Relaxed structures: Hf4CN

Films of Hf4CN with (010) faces were cut to different thicknesses. Each has the bulk's composition, and bare surfaces. Indices refer to the conventional cell of the ordered crystal (Cmmm). On the tetragonal axes of the simpler crystal in which C and N aren't told apart, (010) is of the type {110}. The in-plane lattice was held at the bulk's, and all atoms relaxed.

The (010) surface of Hf4CN (Cmmm), 3.8 Å film, relaxed in PBEsol (VASP):
6
Lattice="3.2725 0 0 0 7.5218 0 0 0 16.0867" pbc="T T F"
Hf 1.636 3.761 6.594
N 1.636 0 8.043
Hf 0 1.486 8.043
C 0 3.761 8.043
Hf 0 6.036 8.043
Hf 1.636 3.761 9.493

The (010) surface of Hf4CN (Cmmm), 7.5 Å film, relaxed in PBEsol (VASP):
12
Lattice="3.2725 0 0 0 7.5218 0 0 0 19.8565" pbc="T T F"
Hf 1.636 3.761 6.629
N 1.636 0 7.99
Hf 0 1.499 8.037
Hf 0 6.023 8.037
C 0 3.761 8.063
Hf 1.636 3.761 9.601
Hf 1.636 0 10.256
C 0 0 11.794
Hf 0 2.262 11.82
Hf 0 5.259 11.82
N 1.636 3.761 11.867
Hf 1.636 0 13.228

The (010) surface of Hf4CN (Cmmm), 11.3 Å film, relaxed in PBEsol (VASP):
18
Lattice="3.2725 0 0 0 7.5218 0 0 0 23.6263" pbc="T T F"
Hf 1.636 3.761 6.622
N 1.636 0 7.999
Hf 0 1.501 8.029
Hf 0 6.021 8.029
C 0 3.761 8.058
Hf 1.636 3.761 9.604
Hf 1.636 0 10.275
C 0 0 11.813
Hf 0 2.23 11.813
N 1.636 3.761 11.813
Hf 0 5.292 11.813
Hf 1.636 0 13.351
Hf 1.636 3.761 14.023
N 1.636 0 15.627
Hf 0 1.501 15.597
C 0 3.761 15.568
Hf 0 6.021 15.597
Hf 1.636 3.761 17.004

The (010) surface of Hf4CN (Cmmm), 15.1 Å film, relaxed in PBEsol (VASP):
24
Lattice="3.2725 0 0 0 7.5218 0 0 0 27.3961" pbc="T T F"
Hf 1.636 3.761 6.627
N 1.636 0 7.996
Hf 0 1.501 8.029
Hf 0 6.021 8.029
C 0 3.761 8.063
Hf 1.636 3.761 9.607
Hf 1.636 0 10.275
C 0 0 11.806
Hf 0 2.234 11.81
N 1.636 3.761 11.822
Hf 0 5.288 11.81
Hf 1.636 0 13.358
Hf 1.636 3.761 14.038
N 1.636 0 15.574
Hf 0 1.527 15.586
C 0 3.761 15.591
Hf 0 5.995 15.586
Hf 1.636 3.761 17.121
Hf 1.636 0 17.79
C 0 0 19.333
Hf 0 2.26 19.367
N 1.636 3.761 19.4
Hf 0 5.262 19.367
Hf 1.636 0 20.769
